Relaxed structures: Cu2ZnSnSe4

Hydrostatic pressure was applied to Cu2ZnSnSe4. The atoms and the lattice relaxed at each pressure.

Cu2ZnSnSe4 (I-42m), relaxed in WC (SIESTA):
{"group": "I-42m", "cell": {"a": 5.73, "c": 11.4}, "sites": [["Cu", "4d", 0, 0.5, 0.25], ["Se", "8i", 0.2387, 0.2387, 0.8639], ["Sn", "2b", 0, 0, 0.5], ["Zn", "2a", 0, 0, 0]]}

Cu2ZnSnSe4 (I-42m), at 2 GPa, relaxed in PBEsol (VASP):
{"group": "I-42m", "cell": {"a": 5.611, "c": 11.221}, "sites": [["Cu", "4d", 0, 0.5, 0.25], ["Se", "8i", 0.2391, 0.2391, 0.8639], ["Sn", "2b", 0, 0, 0.5], ["Zn", "2a", 0, 0, 0]]}

Cu2ZnSnSe4 (I-42m), at 4 GPa, relaxed in PBEsol (VASP):
{"group": "I-42m", "cell": {"a": 5.564, "c": 11.129}, "sites": [["Cu", "4d", 0, 0.5, 0.25], ["Se", "8i", 0.2387, 0.2387, 0.8638], ["Sn", "2b", 0, 0, 0.5], ["Zn", "2a", 0, 0, 0]]}

Cu2ZnSnSe4 (I-42m), at 6 GPa, relaxed in PBEsol (VASP):
{"group": "I-42m", "cell": {"a": 5.523, "c": 11.047}, "sites": [["Cu", "4d", 0, 0.5, 0.25], ["Se", "8i", 0.2383, 0.2383, 0.8637], ["Sn", "2b", 0, 0, 0.5], ["Zn", "2a", 0, 0, 0]]}

Cu2ZnSnSe4 (I-42m), at 8 GPa, relaxed in PBEsol (VASP):
{"group": "I-42m", "cell": {"a": 5.485, "c": 10.972}, "sites": [["Cu", "4d", 0, 0.5, 0.25], ["Se", "8i", 0.2379, 0.2379, 0.8636], ["Sn", "2b", 0, 0, 0.5], ["Zn", "2a", 0, 0, 0]]}

Cu2ZnSnSe4 (I-42m), at 8 GPa, relaxed in r2SCAN (GPAW):
{"group": "I-42m", "cell": {"a": 5.505, "c": 11.063}, "sites": [["Cu", "4d", 0, 0.5, 0.25], ["Se", "8i", 0.2391, 0.2391, 0.8657], ["Sn", "2b", 0, 0, 0.5], ["Zn", "2a", 0, 0, 0]]}

Cu2ZnSnSe4 (I-42m), at 8 GPa, relaxed in WC (SIESTA):
{"group": "I-42m", "cell": {"a": 5.54, "c": 11.05}, "sites": [["Cu", "4d", 0, 0.5, 0.25], ["Se", "8i", 0.2373, 0.2373, 0.8637], ["Sn", "2b", 0, 0, 0.5], ["Zn", "2a", 0, 0, 0]]}
